Relaxed structures: BaCuRuAs2

Films of BaCuRuAs2 with (100) faces were cut to different thicknesses. Each has the bulk's composition, and bare surfaces. The in-plane lattice was held at the bulk's, and all atoms relaxed.

The (100) surface of BaCuRuAs2 (I-4m2), 4.1 Å film, relaxed in PBE (Quantum ESPRESSO):
10
Lattice="4.1373 0 0 0 12.677 0 0 0 15.0712" pbc="T T F"
As 2.069 2.32 5.552
Cu 0 3.267 6.162
As 2.069 9.959 6.313
Ba 0 0.233 7.275
Ru 0 9.575 7.308
Ru 2.069 3.236 7.764
Ba 2.069 6.572 7.796
As 0 3.621 8.758
Cu 2.069 9.605 8.909
As 0 8.658 9.519

The (100) surface of BaCuRuAs2 (I-4m2), 6.2 Å film, relaxed in PBE (Quantum ESPRESSO):
15
Lattice="4.1373 0 0 0 12.677 0 0 0 17.1423" pbc="T T F"
As 2.069 10.163 6.129
Ba 2.069 6.696 6.348
As 2.069 2 6.624
Cu 0 3.076 6.877
Ru 0 9.509 7.04
Ba 0 0.007 8.571
Ru 2.069 3.456 8.571
As 0 4.839 8.571
As 0 7.657 8.571
Cu 2.069 9.892 8.571
Ru 0 9.509 10.102
Cu 0 3.076 10.265
As 2.069 2 10.518
Ba 2.069 6.696 10.794
As 2.069 10.163 11.013

The (100) surface of BaCuRuAs2 (I-4m2), 8.3 Å film, relaxed in PBE (Quantum ESPRESSO):
20
Lattice="4.1373 0 0 0 12.677 0 0 0 19.2135" pbc="T T F"
As 2.069 2.107 6.207
As 2.069 10.145 6.388
Cu 0 3.119 6.629
Ba 2.069 6.785 6.659
Ru 0 9.299 7.147
Ba 0 12.592 7.875
Ru 2.069 3.387 8.314
As 0 4.743 8.422
Cu 2.069 9.517 8.935
As 0 8.028 9.173
As 2.069 1.689 10.041
Cu 0 3.179 10.279
As 2.069 11.082 10.791
Ru 0 9.726 10.899
Ba 2.069 6.253 11.338
Ru 2.069 2.961 12.067
Ba 0 0.447 12.554
Cu 2.069 9.458 12.584
As 0 3.807 12.825
As 0 8.446 13.007
